Relaxed structures: GeSi2N4

Hydrostatic pressure was applied to GeSi2N4. The atoms and the lattice relaxed at each pressure.

GeSi2N4 (R3m), at 2.5 GPa, relaxed in LDA (VASP):
{"group": "R3m", "cell": {"a": 5.536, "c": 13.631}, "sites": [["Ge", "3a", 0, 0, 0.375], ["Ge", "3a", 0, 0, 0.9989], ["N", "3a", 0, 0, 0.1352], ["N", "3a", 0, 0, 0.6188], ["N", "9b", 0.014, 0.507, 0.1308], ["N", "9b", 0.1789, 0.3578, 0.9511], ["Si", "3a", 0, 0, 0.7514], ["Si", "9b", 0.0004, 0.5002, 0.875]]}

GeSi2N4 (R3m), at 5 GPa, relaxed in LDA (VASP):
{"group": "R3m", "cell": {"a": 5.521, "c": 13.595}, "sites": [["Ge", "3a", 0, 0, 0.375], ["Ge", "3a", 0, 0, 0.999], ["N", "3a", 0, 0, 0.1352], ["N", "3a", 0, 0, 0.6188], ["N", "9b", 0.0138, 0.5069, 0.1308], ["N", "9b", 0.1788, 0.3576, 0.9511], ["Si", "3a", 0, 0, 0.7513], ["Si", "9b", 0.0004, 0.5002, 0.875]]}

GeSi2N4 (R3m), at 7.5 GPa, relaxed in LDA (VASP):
{"group": "R3m", "cell": {"a": 5.506, "c": 13.561}, "sites": [["Ge", "3a", 0, 0, 0.375], ["Ge", "3a", 0, 0, 0.999], ["N", "3a", 0, 0, 0.1351], ["N", "3a", 0, 0, 0.6189], ["N", "9b", 0.0137, 0.5068, 0.1308], ["N", "9b", 0.1787, 0.3574, 0.9511], ["Si", "3a", 0, 0, 0.7513], ["Si", "9b", 0.0003, 0.5002, 0.875]]}

GeSi2N4 (R3m), at 10 GPa, relaxed in LDA (VASP):
{"group": "R3m", "cell": {"a": 5.492, "c": 13.527}, "sites": [["Ge", "3a", 0, 0, 0.375], ["Ge", "3a", 0, 0, 0.9991], ["N", "3a", 0, 0, 0.1351], ["N", "3a", 0, 0, 0.6189], ["N", "9b", 0.0136, 0.5068, 0.1308], ["N", "9b", 0.1786, 0.3573, 0.9511], ["Si", "3a", 0, 0, 0.7513], ["Si", "9b", 0.0003, 0.5001, 0.875]]}
